In4Al2NSb2As3 (Pm)

This crystal was modelled from In4Al2NP5 (Pm; itself made from InP by substitution) by replacing P by Sb, then replacing 60% of the Sb by As in an ordered pattern.

Method
Our DFT code relaxed the cell in r2SCAN, with our DFT code's soft PAW datasets, plane waves to 500 eV, Gaussian smearing of 0.1 eV. A copy was also relaxed with PBEsol (our DFT code) and the machine-learned potential PET-OMat-S.

Computing times, on virtual CPUs of a shared AMD EPYC server
Method | k-points | One run
r2SCAN (our DFT code) | 4×8×3 | 2.7 min on 1 CPU
PBEsol (our DFT code) | 4×8×3 | 2.3 min on 1 CPU
mBEEF (VASP) | 4×8×3 | not given
r2SCAN+D4 (VASP) | 4×8×3 | not given
HSE06 (our DFT code) | 4×8×3 | 95 s on 6 CPUs
HSEsol (our DFT code) | 4×8×3 | 1.7 min on 6 CPUs
PET-OMat-S | n/a | under 1 s on 1 CPU
One run is the wall time to compute the 12-atom cell from scratch, at fixed geometry with those k-points, plus any analysis of its bands, orbitals and charges, which differs between methods.

The hardness isn't simulated, but is estimated as 0.151 times the shear modulus, by Teter's empirical rule. In tests on known covalent crystals, that was typically within 20% of the measured hardness, and at times 50% off. It leaves out the hardening of real samples by alloying, dopants and other defects.

Structure
The crystal is monoclinic (Pm). Its primitive cell in POSCAR format:
In4Al2NSb2As3
1.0
7.2961 0 -0.0088
0 4.176 0
-0.0125 0 10.2806
N Al As Sb In
1 2 3 2 4
Direct
0.6708 0 0.0808
0.3535 0 0.6905
0.8144 0.5 0.6475
0.5136 0.5 0.7596
0.8143 0.5 0.4072
0.1699 0.5 0.0819
0.9938 0 0.7389
0.3473 0 0.4337
0.9609 0 0.0131
0.5416 0.5 0.0204
0.1493 0.5 0.334
0.6705 0 0.2925

Properties
Property | r2SCAN | PBEsol | PET-OMat-S
Formation energy (eV/atom) | −0.210 | −0.059 | −0.088
Volume per atom (Å³) | 26.10 | 25.80 | 26.99
Bulk modulus (GPa) | n/a | 59 | 52
Vickers hardness estimate (GPa) | n/a | 3.9 | 3.8

It has no band gap in r2SCAN.

Stability
At 0 K, r2SCAN finds no imaginary vibration at the zone centre. Its r2SCAN energy of mixing from In4Al2NSb5 and In4Al2NAs5 in the Pm structure is +21 meV/atom.